Relaxed structures: PbTiO3

In PbTiO3, every Ti atom was replaced by Zr or Hf. Each began in the structure of PbTiO3, and the atoms and the lattice relaxed within its symmetry.

PbHfO3 (Pm-3m), held on the lattice of PbTiO3, relaxed in PBE (Quantum ESPRESSO):
{"group": "Pm-3m", "cell": {"a": 3.966}, "sites": [["Hf", "1b", 0.5, 0.5, 0.5], ["O", "3c", 0, 0.5, 0.5], ["Pb", "1a", 0, 0, 0]]}
